HfZrNb2O8 (C2/m)

This crystal was modelled from HfZrTi2O8 (C2/m; itself made from TiO2 by substitution) by replacing Ti by Nb.

VASP relaxed the cell in PBE, with PBE PAW potentials (O, Zr_sv, Nb_sv, Hf_pv), a 520 eV cutoff, Gaussian smearing of 0.1 eV. A copy was also relaxed with the machine-learned potential MACE-MPA-0.

Computing times, on virtual CPUs of a shared server
Method | k-points | One run
PBE (VASP) | 6×6×7 | 3.3 min on 4 CPUs
MACE-MPA-0 | n/a | under 1 s on 1 CPU
One run is the wall time to compute the 12-atom cell from scratch, at fixed geometry with those k-points, plus any analysis of its bands, orbitals and charges, which differs between methods.

A machine-learned potential finds that this structure, once disturbed, distorts and gains at least 24 meV per atom. The density of states is a broadened average over interpolated bands, and can be 20% or more from the value at the Fermi level itself. The orbitals' densities at the program's own Fermi level add up to more than the PBE density of states. Two such values in three are over 10% too low, and some by half.

The crystal is monoclinic (C2/m). Its primitive cell in POSCAR format:
HfZrNb2O8
1.0
-0.0683 3.1363 -4.8868
-0.0683 -3.1363 -4.8868
-4.8905 0 -0.022
O Nb Zr Hf
8 2 1 1
Direct
0.3489 0.3489 0.6944
0.1462 0.6518 0.2013
0.8538 0.3482 0.7987
0.1514 0.1514 0.3009
0.8486 0.8486 0.6991
0.6518 0.1462 0.2013
0.3482 0.8538 0.7987
0.6511 0.6511 0.3056
0 0.5 0.5
0.5 0 0.5
0.5 0.5 0
0 0 0

Property | PBE | MACE-MPA-0
Formation energy (eV/atom) | −2.954 | −3.044
Volume per atom (Å³) | 12.49 | 12.68
Bulk modulus (GPa) | n/a | 203
Density of states within 0.4 eV of E_F (states/eV per atom) | 0.48 | n/a

It has no band gap in PBE, and the states at the Fermi level are mainly Nb d.

At 0 K, MACE-MPA-0 finds it unstable, with imaginary vibration at the zone centre (down to 110i cm⁻¹).